Relaxed structures: YbFe2

Films of YbFe2 with (10-10) faces were cut to different thicknesses. Each has the bulk's composition, and bare surfaces. The in-plane lattice was held at the bulk's, and all atoms relaxed.

The (10-10) surface of YbFe2 (P63/mmc), 4.3 Å film, spin-polarized, relaxed in PBEsol:
12
Lattice="4.9558 0 0 0 8.0886 0 0 0 15.8612" pbc="T T F"
Yb 0 0.248 6.24
Yb 0 3.796 6.24
Fe 2.478 2.022 6.437
Fe 1.203 6.066 7.571
Fe 3.752 6.066 7.571
Fe 2.478 0 7.931
Fe 2.478 4.044 7.931
Fe 1.203 2.022 8.29
Fe 3.752 2.022 8.29
Fe 2.478 6.066 9.424
Yb 0 4.293 9.621
Yb 0 7.84 9.621

The (10-10) surface of YbFe2 (P63/mmc), 8.6 Å film, spin-polarized, relaxed in PBEsol:
24
Lattice="4.9558 0 0 0 8.0886 0 0 0 20.1531" pbc="T T F"
Yb 0 0.311 6.186
Yb 0 3.733 6.186
Fe 2.478 2.022 6.62
Fe 1.263 6.066 7.332
Fe 3.693 6.066 7.332
Fe 2.478 4.055 7.881
Fe 2.478 8.077 7.881
Fe 1.2 2.022 8.546
Fe 3.755 2.022 8.546
Yb 0 4.544 9.349
Yb 0 7.589 9.349
Fe 2.478 6.066 9.411
Fe 0 2.022 10.742
Yb 2.478 0.5 10.804
Yb 2.478 3.544 10.804
Fe 1.277 6.066 11.607
Fe 3.678 6.066 11.607
Fe 0 0.011 12.272
Fe 0 4.033 12.272
Fe 1.215 2.022 12.821
Fe 3.741 2.022 12.821
Fe 0 6.066 13.533
Yb 2.478 4.355 13.968
Yb 2.478 7.778 13.968
